Nb2Ir3Ru3 (P-6m2)

Nb2Ir3Ru3 was derived from NbRu3 (P63/mmc) by making a 1 + 1 superlattice of Ru and Ir (0001) planes.

How was it computed?
r2SCAN: meta-GGA DFT (our DFT code), gave the structure
HSE06: hybrid DFT (our DFT code), at the r2SCAN geometry
PBEsol: plane-wave DFT (our DFT code), relaxed for itself
HISS+SOC: hybrid DFT (our DFT code), at the r2SCAN geometry

Computing times, on virtual CPUs of a shared AMD EPYC server
Method | k-points | One run
r2SCAN (our DFT code) | 8×7×7 | 57 s on 1 CPU
r2SCAN (VASP) | 8×7×7 | not given
PBEsol (our DFT code) | 8×7×7 | 34 s on 1 CPU
MVS (VASP) | 8×7×7 | not given
LAK (VASP) | 8×7×7 | not given
HISS+SOC (our DFT code) | 8×7×7 | 4 min on 16 CPUs
HSE06 (our DFT code) | 8×7×7 | 56 s on 8 CPUs
One run is the wall time to compute the 8-atom cell from scratch, at fixed geometry with those k-points, plus any analysis of its bands, orbitals and charges, which differs between methods.

HSE06 tends to make a metal's bands too wide and its moments too large, so a GGA is often nearer to measurement. HISS+SOC tends to make a metal's bands too wide and its moments too large, so a GGA is often nearer to measurement. HISS is a doubly range-separated hybrid on PBE, with exact exchange only at middle range. The density of states is a broadened average over interpolated bands, and can be 20% or more from the value at the Fermi level itself.

Where are the atoms?
The crystal is hexagonal (P-6m2). Its primitive cell in extended XYZ format, in Å:
8
Lattice="0 0 4.4372 5.5247 0 0 -2.7623 4.7845 0" pbc="T T T"
Nb 2.762 1.595 1.109
Nb 0 3.19 3.328
Ir 1.401 3.998 1.109
Ir 0 1.573 1.109
Ir -1.401 3.998 1.109
Ru 1.365 0.788 3.328
Ru 2.762 3.208 3.328
Ru 4.159 0.788 3.328

What does the calculation predict?
Property | Method and value
Formation energy (eV/atom) | r2SCAN gives −0.429, PBEsol gives −0.389
Volume per atom (Å³) | r2SCAN gives 14.66, PBEsol gives 14.44
Bulk modulus (GPa) | PBEsol gives 320
Density of states within 0.4 eV of E_F (states/eV per atom) | r2SCAN gives 0.96, HSE06 gives 0.66, PBEsol gives 0.99, HISS+SOC gives 0.57
Shear modulus (GPa) | PBEsol gives 169
Debye temperature from elasticity (K) | PBEsol gives 452

It has no band gap in r2SCAN, and the states at the Fermi level are mainly Ru d and Ir d. It has none in HISS+SOC or HSE06 either.

What is known of its stability?
At 0 K, PBEsol finds no imaginary vibration at the zone centre.